Relaxed structures: CuGaS2

In CuGaS2, one Cu atom in 8 was replaced by Hg or Pb. All runs used one cell of 32 atoms, in which the atoms and the lattice relaxed.

Hg substituting for Cu in CuGaS2 (I-42d), 1 in 8, relaxed in PBEsol:
{"group": "I-4", "cell": {"a": 7.559, "c": 21.235}, "sites": [["Cu", "2a", 0, 0, 0], ["Cu", "2c", 0, 0.5, 0.25], ["Cu", "2d", 0, 0.5, 0.75], ["Cu", "8g", 0.2404, 0.2475, 0.1275], ["Ga", "4e", 0, 0, 0.2536], ["Ga", "4f", 0, 0.5, 0.0009], ["Ga", "8g", 0.2421, 0.755, 0.1281], ["Hg", "2b", 0, 0, 0.5], ["S", "8g", 0.0017, 0.7442, 0.3133], ["S", "8g", 0.0019, 0.2464, 0.0621], ["S", "8g", 0.0036, 0.2703, 0.571], ["S", "8g", 0.0039, 0.752, 0.8093]]}

Pb substituting for Cu in CuGaS2 (I-42d), 1 in 8, relaxed in PBEsol:
{"group": "I-4", "cell": {"a": 7.61, "c": 21.361}, "sites": [["Cu", "2a", 0, 0, 0], ["Cu", "2c", 0, 0.5, 0.25], ["Cu", "2d", 0, 0.5, 0.75], ["Cu", "8g", 0.236, 0.248, 0.1287], ["Ga", "4e", 0, 0, 0.2556], ["Ga", "4f", 0, 0.5, 0.0013], ["Ga", "8g", 0.2366, 0.7603, 0.1304], ["Pb", "2b", 0, 0, 0.5], ["S", "8g", 0.0001, 0.7427, 0.3133], ["S", "8g", 0.0011, 0.2412, 0.0628], ["S", "8g", 0.0012, 0.2858, 0.5779], ["S", "8g", 0.0066, 0.7547, 0.807]]}
